Computed properties of TiMnRu2 (P4/mmm)

TiMnRu2 was modelled from TiCo (Pm-3m) by replacing 50% of the Ti by Mn in an ordered pattern, then replacing Co by Ru.

Method
VASP relaxed the cell in PBEsol, with PBE PAW potentials (Ti_sv, Mn_pv, Ru_pv), a 500 eV cutoff, Gaussian smearing of 0.1 eV. A copy was also relaxed with the machine-learned potential MACE-MPA-0.

Computing times, on virtual CPUs of a shared Intel Xeon server
Method | k-points | One run
PBEsol (VASP) | 9×9×12 | not given
r2SCAN (GPAW) | 9×9×12 | 4.7 min on 8 CPUs
RPA@PBEsol (VASP) | n/a | not given
MACE-MPA-0 | n/a | under 1 s on 1 CPU
PBEsol+DMFT (w2dynamics) | 20×14×14 | not given
One run is the wall time to compute the 4-atom cell from scratch, at fixed geometry with those k-points, plus any analysis of its bands, orbitals and charges, which differs between methods. The RPA's time for a cell covers about twenty starts of its program, on the primitive cell and several k-meshes, which count as one run. DMFT's k-points and times are for primitive cells, which can have fewer atoms, and one run covers its bands and all the iterations of its loop.

The formation energy's elemental references include antiferromagnetic fcc Mn. The anisotropy is the energy with the spins across an axis, as a mean over such directions, less that with them along it. Here that axis is the crystal's main axis of symmetry. It is the spin-orbit part alone, with no dipolar or shape energy, for a perfectly ordered crystal at 0 K, from the magnetic force theorem on a finer k-mesh than the one listed (in the first method, 15×15×21). In tests on 17 metals, PBEsol gave the measured sign for 16, but came within a factor of two for only 10. Bulk TiMnRu2 was computed with parallel spins. At its relaxed geometry under PBEsol, the lower of two antiparallel starts ends about 20 meV per magnetic atom higher, and no other order was tried.

Structure
The crystal is tetragonal (P4/mmm). Its primitive cell in extended XYZ format, in Å:
4
Lattice="2.9766 -2.9766 0 2.9766 2.9766 0 0 0 3.0362" pbc="T T T"
Mn 0 0 0
Ti 2.977 0 0
Ru 1.488 1.488 1.518
Ru 1.488 -1.488 1.518

Stability
At 0 K, PBEsol finds no imaginary vibration at the zone centre. The RPA's numerical error is about 5 meV per atom in a crystal with a clear gap and 15 in one without (40 in a magnetic metal), or at times three times that, so it doesn't resolve smaller differences. Its formation energies count from magnetic elements whose own energies can be 0.1 to 0.2 eV per atom off. In RPA@PBEsol (VASP), at the PBEsol geometry and so with some strain energy, this crystal's formation energy from the elements is −0.417 eV/atom.

Properties
Method | Formation energy (eV/atom) | Spin moment per atom (μB) | Volume per atom (Å³) | Magnetocrystalline anisotropy (positive for an easy axis), in meV/atom
PBEsol | −0.340 | 0.78 | 13.45 | 0.055
MACE-MPA-0 | −0.392 | n/a | 14.04 | n/a

It has no band gap in PBEsol, and the states at the Fermi level are mainly Ru d and Mn d. Dynamical mean-field theory (PBEsol+DMFT in w2dynamics; U = 6 eV and J = 0.76 eV on Mn d; U = 4.7 eV and J = 0.62 eV on Ru d; U = 3.7 eV and J = 0.57 eV on Ti d) describes the paramagnet at 600 K. Such results depend on U and J. The paramagnet is a bad metal, in which d electrons of Mn scatter too strongly to form quasiparticles, so it has no mass enhancement. It has unscreened d moments of up to 3.1 μB.